Computed properties of Hf3V2CN4 (R-3m)

This crystal was modelled from Ti3V2CN4 (R-3m; itself made from TiN by substitution) by replacing Ti by Hf.

Method
The geometry is from LDA (VASP, 520 eV cutoff) under symmetry constraints. Values from the machine-learned potential PET-OMat-S follow a separate relaxation.

Computing times, on virtual CPUs of a shared server
Method | k-points | One run
LDA (VASP) | 11×11×11 | 3.8 min on 4 CPUs
r2SCAN+rVV10 (VASP) | 11×11×11 | 4.5 min on 16 CPUs
PET-OMat-S | n/a | under 1 s on 1 CPU
One run is the wall time to compute the 10-atom cell from scratch, at fixed geometry with those k-points, plus any analysis of its bands, orbitals and charges, which differs between methods.

The formation energy's elemental references include diamond-cubic C. The density of states is a broadened average over interpolated bands, and can be 20% or more from the value at the Fermi level itself.

Structure
The crystal is trigonal (R-3m). Its primitive cell in POSCAR format:
Hf3V2CN4
1.0
3.0746 0 0
1.5373 0 -2.6627
-1.5373 12.3545 0.8876
C N Hf V
1 4 3 2
Direct
0.5 0.5 0.5
0.1053 0.1053 0.3158
0.7029 0.7029 0.1088
0.2971 0.2971 0.8912
0.8947 0.8947 0.6842
0.4046 0.4046 0.2138
0 0 0
0.5954 0.5954 0.7862
0.8053 0.8053 0.4159
0.1947 0.1947 0.5841

Stability
At 0 K, PET-OMat-S finds no imaginary vibration in a supercell of 40 atoms.

Properties
Formation energy (eV/atom): LDA gives −1.664, PET-OMat-S gives −1.365
Volume per atom (Å³): LDA gives 10.11, PET-OMat-S gives 10.68
Bulk modulus (GPa): PET-OMat-S gives 240
Density of states at E_F (states/eV per atom): LDA gives 0.46

It has no band gap in LDA, and the states at the Fermi level are mainly V d and Hf d.